Relaxed structures: CoNiCu

Superlattices of CoNiCu and CoNiPd were built with (0001) interfaces. Each has n planes of Cu and then n of Pd, and n was varied. Each stands free: its atoms and lattice relaxed, so the two kinds of layer share one in-plane lattice. The two pure crystals are given unstrained, in the same structure.

Co2Ni2CuPd (P3m1), 2 + 2 superlattice, spin-polarized, relaxed in PBE (VASP):
{"group": "P3m1", "cell": {"a": 2.577, "c": 24.973}, "sites": [["Co", "1a", 0, 0, 0.2473], ["Co", "1a", 0, 0, 0.5028], ["Co", "1a", 0, 0, 0.7474], ["Co", "1a", 0, 0, 0.9919], ["Cu", "1b", "1/3", "2/3", 0.5863], ["Cu", "1b", "1/3", "2/3", 0.8308], ["Ni", "1c", "2/3", "1/3", 0.1695], ["Ni", "1c", "2/3", "1/3", 0.4251], ["Ni", "1c", "2/3", "1/3", 0.6693], ["Ni", "1c", "2/3", "1/3", 0.9137], ["Pd", "1b", "1/3", "2/3", 0.0802], ["Pd", "1b", "1/3", "2/3", 0.3358]]}
